Relaxed structures: Mg2V2O7

Biaxial strain was applied to Mg2V2O7 in the (001) plane. Positive strain is tensile. The atoms and the rest of the lattice relaxed, so that the only stress is the imposed one.

Mg2V2O7 (P-1), relaxed in HSE06:
{"group": "P-1", "cell": {"a": 4.914, "b": 5.427, "c": 10.673, "alpha": 100.56, "beta": 102.67, "gamma": 98.74}, "sites": [["Mg", "2i", 0.0078, 0.2915, 0.0839], ["Mg", "2i", 0.0735, 0.285, 0.5826], ["O", "2i", 0.1466, 0.4566, 0.7888], ["O", "2i", 0.1961, 0.0806, 0.9348], ["O", "2i", 0.2132, 0.0539, 0.44], ["O", "2i", 0.2656, 0.6126, 0.5412], ["O", "2i", 0.2936, 0.5887, 0.0511], ["O", "2i", 0.3039, 0.2677, 0.2399], ["O", "2i", 0.3951, 0.1041, 0.7094], ["V", "2i", 0.3623, 0.2785, 0.8601], ["V", "2i", 0.4594, 0.1575, 0.3613]]}

Mg2V2O7 (P-1), -3% biaxial strain in the (001) plane, relaxed in HSE06:
{"group": "P-1", "cell": {"a": 4.773, "b": 5.266, "c": 11.015, "alpha": 77.88, "beta": 77.72, "gamma": 81.22}, "sites": [["Mg", "2i", 0.0718, 0.2877, 0.9183], ["Mg", "2i", 0.4972, 0.7201, 0.5819], ["O", "2i", 0.0622, 0.7364, 0.239], ["O", "2i", 0.2295, 0.0535, 0.5612], ["O", "2i", 0.2305, 0.3998, 0.0588], ["O", "2i", 0.263, 0.9194, 0.9333], ["O", "2i", 0.2789, 0.6126, 0.4544], ["O", "2i", 0.3138, 0.1122, 0.298], ["O", "2i", 0.3608, 0.5269, 0.7958], ["V", "2i", 0.0996, 0.8454, 0.3602], ["V", "2i", 0.4862, 0.2715, 0.1469]]}

Mg2V2O7 (P-1), -3% biaxial strain in the (001) plane, relaxed in PBEsol:
{"group": "P-1", "cell": {"a": 4.79, "b": 5.258, "c": 10.844, "alpha": 99.57, "beta": 102.09, "gamma": 98.62}, "sites": [["Mg", "2i", 0.0153, 0.2877, 0.0831], ["Mg", "2i", 0.0762, 0.287, 0.5866], ["O", "2i", 0.1386, 0.4724, 0.7891], ["O", "2i", 0.1909, 0.079, 0.9323], ["O", "2i", 0.2051, 0.0556, 0.4384], ["O", "2i", 0.2649, 0.6114, 0.54], ["O", "2i", 0.2898, 0.5893, 0.0488], ["O", "2i", 0.3165, 0.271, 0.2368], ["O", "2i", 0.3943, 0.1204, 0.706], ["V", "2i", 0.3623, 0.2863, 0.8581], ["V", "2i", 0.4622, 0.1549, 0.3605]]}

Mg2V2O7 (P-1), -3% biaxial strain in the (001) plane, relaxed in r2SCAN:
{"group": "P-1", "cell": {"a": 4.783, "b": 5.244, "c": 10.887, "alpha": 99.26, "beta": 102.25, "gamma": 98.57}, "sites": [["Mg", "2i", 0.0142, 0.2877, 0.0827], ["Mg", "2i", 0.0758, 0.2861, 0.5858], ["O", "2i", 0.141, 0.4723, 0.7901], ["O", "2i", 0.1928, 0.0789, 0.9327], ["O", "2i", 0.2042, 0.0559, 0.4379], ["O", "2i", 0.2656, 0.6111, 0.5408], ["O", "2i", 0.2894, 0.5924, 0.0512], ["O", "2i", 0.3144, 0.2704, 0.2363], ["O", "2i", 0.3932, 0.1197, 0.7039], ["V", "2i", 0.3639, 0.2825, 0.8565], ["V", "2i", 0.4608, 0.156, 0.3603]]}

Mg2V2O7 (P-1), -1.5% biaxial strain in the (001) plane, relaxed in HSE06:
{"group": "P-1", "cell": {"a": 4.847, "b": 5.346, "c": 10.823, "alpha": 99.52, "beta": 102.74, "gamma": 98.77}, "sites": [["Mg", "2i", 0.0092, 0.2902, 0.0833], ["Mg", "2i", 0.0768, 0.2835, 0.5836], ["O", "2i", 0.1497, 0.4631, 0.7913], ["O", "2i", 0.1967, 0.0795, 0.934], ["O", "2i", 0.2111, 0.0533, 0.4395], ["O", "2i", 0.2661, 0.6117, 0.5424], ["O", "2i", 0.2917, 0.5937, 0.0545], ["O", "2i", 0.3037, 0.2666, 0.2397], ["O", "2i", 0.3915, 0.1077, 0.7057], ["V", "2i", 0.3645, 0.2751, 0.8568], ["V", "2i", 0.4599, 0.1566, 0.3613]]}

Mg2V2O7 (P-1), -1.5% biaxial strain in the (001) plane, relaxed in PBEsol:
{"group": "P-1", "cell": {"a": 4.865, "b": 5.339, "c": 10.679, "alpha": 100.54, "beta": 102.16, "gamma": 98.62}, "sites": [["Mg", "2i", 0.0146, 0.2886, 0.0838], ["Mg", "2i", 0.0756, 0.2875, 0.5854], ["O", "2i", 0.1317, 0.4653, 0.787], ["O", "2i", 0.1915, 0.0779, 0.9324], ["O", "2i", 0.2083, 0.0543, 0.4384], ["O", "2i", 0.2637, 0.6138, 0.5402], ["O", "2i", 0.2914, 0.5816, 0.0443], ["O", "2i", 0.319, 0.2655, 0.2352], ["O", "2i", 0.3975, 0.1227, 0.7094], ["V", "2i", 0.3584, 0.2922, 0.8625], ["V", "2i", 0.4634, 0.1516, 0.36]]}

Mg2V2O7 (P-1), -1.5% biaxial strain in the (001) plane, relaxed in r2SCAN:
{"group": "P-1", "cell": {"a": 4.857, "b": 5.325, "c": 10.695, "alpha": 100.39, "beta": 102.18, "gamma": 98.57}, "sites": [["Mg", "2i", 0.0142, 0.2888, 0.0837], ["Mg", "2i", 0.0752, 0.2872, 0.585], ["O", "2i", 0.1319, 0.4647, 0.7871], ["O", "2i", 0.1924, 0.0773, 0.9321], ["O", "2i", 0.2058, 0.0552, 0.437], ["O", "2i", 0.2644, 0.6142, 0.5405], ["O", "2i", 0.2912, 0.5837, 0.0456], ["O", "2i", 0.3197, 0.2663, 0.2341], ["O", "2i", 0.3978, 0.1235, 0.7076], ["V", "2i", 0.3594, 0.2902, 0.8614], ["V", "2i", 0.4619, 0.1529, 0.3594]]}

Mg2V2O7 (P-1), +1.5% biaxial strain in the (001) plane, relaxed in HSE06:
{"group": "P-1", "cell": {"a": 4.995, "b": 5.508, "c": 10.536, "alpha": 102.19, "beta": 102.07, "gamma": 98.76}, "sites": [["Mg", "2i", 0.0053, 0.296, 0.0855], ["Mg", "2i", 0.0606, 0.2876, 0.5795], ["O", "2i", 0.1467, 0.4429, 0.7852], ["O", "2i", 0.1959, 0.0804, 0.9363], ["O", "2i", 0.2143, 0.0576, 0.4419], ["O", "2i", 0.2667, 0.6118, 0.5402], ["O", "2i", 0.2946, 0.5828, 0.0455], ["O", "2i", 0.2966, 0.2801, 0.2436], ["O", "2i", 0.4122, 0.0932, 0.7182], ["V", "2i", 0.3621, 0.2796, 0.8648], ["V", "2i", 0.4526, 0.165, 0.361]]}

Mg2V2O7 (P-1), +1.5% biaxial strain in the (001) plane, relaxed in PBEsol:
{"group": "P-1", "cell": {"a": 5.013, "b": 5.502, "c": 10.488, "alpha": 101.99, "beta": 102.39, "gamma": 98.61}, "sites": [["Mg", "2i", 0.009, 0.2915, 0.0846], ["Mg", "2i", 0.0685, 0.2873, 0.5809], ["O", "2i", 0.1348, 0.4524, 0.785], ["O", "2i", 0.1924, 0.0799, 0.935], ["O", "2i", 0.2152, 0.0539, 0.4411], ["O", "2i", 0.2639, 0.6136, 0.5395], ["O", "2i", 0.2946, 0.5776, 0.0429], ["O", "2i", 0.309, 0.2653, 0.2376], ["O", "2i", 0.4032, 0.1097, 0.715], ["V", "2i", 0.3562, 0.2901, 0.8664], ["V", "2i", 0.4608, 0.1543, 0.361]]}

Mg2V2O7 (P-1), +1.5% biaxial strain in the (001) plane, relaxed in r2SCAN:
{"group": "P-1", "cell": {"a": 5.005, "b": 5.487, "c": 10.498, "alpha": 101.83, "beta": 102.41, "gamma": 98.57}, "sites": [["Mg", "2i", 0.0094, 0.2915, 0.0847], ["Mg", "2i", 0.0695, 0.2871, 0.581], ["O", "2i", 0.1343, 0.4529, 0.785], ["O", "2i", 0.1926, 0.0794, 0.9341], ["O", "2i", 0.2124, 0.0549, 0.4392], ["O", "2i", 0.2643, 0.6144, 0.5395], ["O", "2i", 0.2946, 0.5793, 0.0437], ["O", "2i", 0.312, 0.2662, 0.2362], ["O", "2i", 0.4022, 0.1119, 0.7128], ["V", "2i", 0.3566, 0.2894, 0.8654], ["V", "2i", 0.4602, 0.1549, 0.3603]]}

Mg2V2O7 (P-1), +3% biaxial strain in the (001) plane, relaxed in HSE06:
{"group": "P-1", "cell": {"a": 5.068, "b": 5.59, "c": 10.441, "alpha": 103.05, "beta": 101.94, "gamma": 98.76}, "sites": [["Mg", "2i", 0.0845, 0.7854, 0.0867], ["Mg", "2i", 0.4694, 0.7137, 0.4246], ["O", "2i", 0.0313, 0.0463, 0.7499], ["O", "2i", 0.2285, 0.3831, 0.4457], ["O", "2i", 0.2536, 0.5365, 0.9591], ["O", "2i", 0.2574, 0.1419, 0.0613], ["O", "2i", 0.2726, 0.9307, 0.5412], ["O", "2i", 0.2932, 0.651, 0.7295], ["O", "2i", 0.3702, 0.644, 0.2182], ["V", "2i", 0.0818, 0.8145, 0.639], ["V", "2i", 0.4956, 0.408, 0.1312]]}

Mg2V2O7 (P-1), +3% biaxial strain in the (001) plane, relaxed in PBEsol:
{"group": "P-1", "cell": {"a": 5.087, "b": 5.584, "c": 10.415, "alpha": 103.0, "beta": 102.09, "gamma": 98.62}, "sites": [["Mg", "2i", 0.0827, 0.7878, 0.0859], ["Mg", "2i", 0.4711, 0.7131, 0.4238], ["O", "2i", 0.039, 0.0432, 0.7524], ["O", "2i", 0.2289, 0.3875, 0.4464], ["O", "2i", 0.2539, 0.5349, 0.9598], ["O", "2i", 0.2551, 0.1409, 0.0613], ["O", "2i", 0.272, 0.9318, 0.5389], ["O", "2i", 0.2976, 0.6434, 0.7272], ["O", "2i", 0.364, 0.6508, 0.2179], ["V", "2i", 0.0847, 0.8099, 0.6377], ["V", "2i", 0.4914, 0.4124, 0.1303]]}

Mg2V2O7 (P-1), +3% biaxial strain in the (001) plane, relaxed in r2SCAN:
{"group": "P-1", "cell": {"a": 5.079, "b": 5.568, "c": 10.433, "alpha": 103.13, "beta": 101.96, "gamma": 98.57}, "sites": [["Mg", "2i", 0.0825, 0.7881, 0.086], ["Mg", "2i", 0.472, 0.7126, 0.4235], ["O", "2i", 0.043, 0.046, 0.7534], ["O", "2i", 0.2298, 0.385, 0.4445], ["O", "2i", 0.2528, 0.5362, 0.9587], ["O", "2i", 0.256, 0.1413, 0.0619], ["O", "2i", 0.2711, 0.9309, 0.5382], ["O", "2i", 0.2978, 0.6401, 0.7246], ["O", "2i", 0.3644, 0.6522, 0.2178], ["V", "2i", 0.0849, 0.8113, 0.638], ["V", "2i", 0.4933, 0.4124, 0.1316]]}

Mg2V2O7 (P-1), +3% biaxial strain in the (001) plane, other dimensions held, relaxed in HSE06:
{"group": "P-1", "cell": {"a": 5.069, "b": 5.589, "c": 10.67, "alpha": 101.16, "beta": 102.84, "gamma": 98.76}, "sites": [["Mg", "2i", 0.002, 0.2997, 0.0848], ["Mg", "2i", 0.0549, 0.2859, 0.5769], ["O", "2i", 0.1643, 0.4277, 0.7841], ["O", "2i", 0.2037, 0.0803, 0.9386], ["O", "2i", 0.2174, 0.0618, 0.4452], ["O", "2i", 0.2694, 0.6092, 0.541], ["O", "2i", 0.278, 0.2937, 0.2503], ["O", "2i", 0.2934, 0.594, 0.051], ["O", "2i", 0.4224, 0.068, 0.7206], ["V", "2i", 0.3731, 0.2597, 0.8604], ["V", "2i", 0.4452, 0.1758, 0.3632]]}

Mg2V2O7 (P-1), +3% biaxial strain in the (001) plane, other dimensions held, relaxed in PBEsol:
{"group": "P-1", "cell": {"a": 5.087, "b": 5.583, "c": 10.607, "alpha": 101.47, "beta": 102.72, "gamma": 98.61}, "sites": [["Mg", "2i", 0.0052, 0.2951, 0.0849], ["Mg", "2i", 0.0628, 0.2865, 0.5789], ["O", "2i", 0.148, 0.4428, 0.7849], ["O", "2i", 0.1969, 0.0824, 0.9382], ["O", "2i", 0.2207, 0.0567, 0.4453], ["O", "2i", 0.2652, 0.6136, 0.5417], ["O", "2i", 0.2926, 0.2743, 0.2442], ["O", "2i", 0.2953, 0.5817, 0.0456], ["O", "2i", 0.4116, 0.0917, 0.7199], ["V", "2i", 0.3634, 0.2788, 0.8652], ["V", "2i", 0.4558, 0.1607, 0.3624]]}

Mg2V2O7 (P-1), +3% biaxial strain in the (001) plane, other dimensions held, relaxed in r2SCAN:
{"group": "P-1", "cell": {"a": 5.079, "b": 5.568, "c": 10.618, "alpha": 101.36, "beta": 102.7, "gamma": 98.57}, "sites": [["Mg", "2i", 0.005, 0.2951, 0.0849], ["Mg", "2i", 0.0628, 0.2863, 0.579], ["O", "2i", 0.1498, 0.4429, 0.7852], ["O", "2i", 0.1977, 0.0817, 0.9378], ["O", "2i", 0.2178, 0.0576, 0.4436], ["O", "2i", 0.2659, 0.6126, 0.5408], ["O", "2i", 0.2939, 0.2778, 0.2437], ["O", "2i", 0.2951, 0.5852, 0.0473], ["O", "2i", 0.4098, 0.0904, 0.7173], ["V", "2i", 0.3647, 0.2761, 0.8637], ["V", "2i", 0.4546, 0.1636, 0.3622]]}
